Relaxed structures: SrCaZnN2

In SrCaZnN2, a fraction x of the Ca atoms was replaced by Mg. Every composition used one cell of 10 atoms with 2 of these sites, and the atoms and the lattice relaxed.

SrCaZnN2 (I4mm), relaxed in optB86b-vdW (VASP):
{"group": "I4mm", "cell": {"a": 3.72, "c": 12.635}, "sites": [["Ca", "2a", 0, 0, 0.3219], ["N", "2a", 0, 0, 0.5122], ["N", "2a", 0, 0, 0.8032], ["Sr", "2a", 0, 0, 0.0003], ["Zn", "2a", 0, 0, 0.6581]]}

SrCaZnN2 (started in I4mm), relaxed in rev-vdW-DF2 (CP2K):
{"group": "Fmm2", "cell": {"a": 5.295, "b": 5.297, "c": 12.709}, "sites": [["Ca", "4a", 0, 0, 0.6784], ["N", "4a", 0, 0, 0.1968], ["N", "4a", 0, 0, 0.4877], ["Sr", "4a", 0, 0, 0.9996], ["Zn", "4a", 0, 0, 0.3419]]}

Sr2CaMgZn2N4 (Amm2), unstable to distortion according to a learned potential, relaxed in PBEsol (GPAW):
{"group": "Amm2", "cell": {"a": 5.168, "b": 5.176, "c": 12.432}, "sites": [["Ca", "2a", 0, 0, 0.3205], ["Mg", "2b", 0.5, 0, 0.8337], ["N", "2a", 0, 0, 0.5141], ["N", "2a", 0, 0, 0.8055], ["N", "2b", 0.5, 0, 0.0061], ["N", "2b", 0.5, 0, 0.2997], ["Sr", "2a", 0, 0, 0.9998], ["Sr", "2b", 0.5, 0, 0.4984], ["Zn", "2a", 0, 0, 0.6599], ["Zn", "2b", 0.5, 0, 0.1536]]}

Sr2CaMgZn2N4 (Amm2), unstable to distortion according to a learned potential, relaxed in r2SCAN (our DFT code):
{"group": "Amm2", "cell": {"a": 5.203, "b": 5.214, "c": 12.461}, "sites": [["Ca", "2a", 0, 0, 0.321], ["Mg", "2b", 0.5, 0, 0.8348], ["N", "2a", 0, 0, 0.5148], ["N", "2a", 0, 0, 0.8052], ["N", "2b", 0.5, 0, 0.0055], ["N", "2b", 0.5, 0, 0.2985], ["Sr", "2a", 0, 0, 0.9999], ["Sr", "2b", 0.5, 0, 0.4983], ["Zn", "2a", 0, 0, 0.6602], ["Zn", "2b", 0.5, 0, 0.1529]]}

Sr2CaMgZn2N4 (Amm2), unstable to distortion according to a learned potential, relaxed in optB86b-vdW (VASP):
{"group": "Amm2", "cell": {"a": 5.189, "b": 5.198, "c": 12.511}, "sites": [["Ca", "2a", 0, 0, 0.3208], ["Mg", "2b", 0.5, 0, 0.8341], ["N", "2a", 0, 0, 0.5132], ["N", "2a", 0, 0, 0.8057], ["N", "2b", 0.5, 0, 0.0055], ["N", "2b", 0.5, 0, 0.3002], ["Sr", "2a", 0, 0, 0.9998], ["Sr", "2b", 0.5, 0, 0.4986], ["Zn", "2a", 0, 0, 0.6597], ["Zn", "2b", 0.5, 0, 0.1536]]}

Sr2CaMgZn2N4 (Amm2), unstable to distortion according to a learned potential, relaxed in rev-vdW-DF2 (CP2K):
{"group": "Amm2", "cell": {"a": 5.223, "b": 5.227, "c": 12.605}, "sites": [["Ca", "2a", 0, 0, 0.321], ["Mg", "2b", 0.5, 0, 0.8311], ["N", "2a", 0, 0, 0.5135], ["N", "2a", 0, 0, 0.8055], ["N", "2b", 0.5, 0, 0.0067], ["N", "2b", 0.5, 0, 0.3006], ["Sr", "2a", 0, 0, 0.9999], ["Sr", "2b", 0.5, 0, 0.499], ["Zn", "2a", 0, 0, 0.6597], ["Zn", "2b", 0.5, 0, 0.1543]]}

SrMgZnN2 (I4mm), relaxed in optB86b-vdW (VASP):
{"group": "I4mm", "cell": {"a": 3.616, "c": 12.382}, "sites": [["Mg", "2a", 0, 0, 0.3325], ["N", "2a", 0, 0, 0.5066], ["N", "2a", 0, 0, 0.8029], ["Sr", "2a", 0, 0, 0.9982], ["Zn", "2a", 0, 0, 0.6554]]}
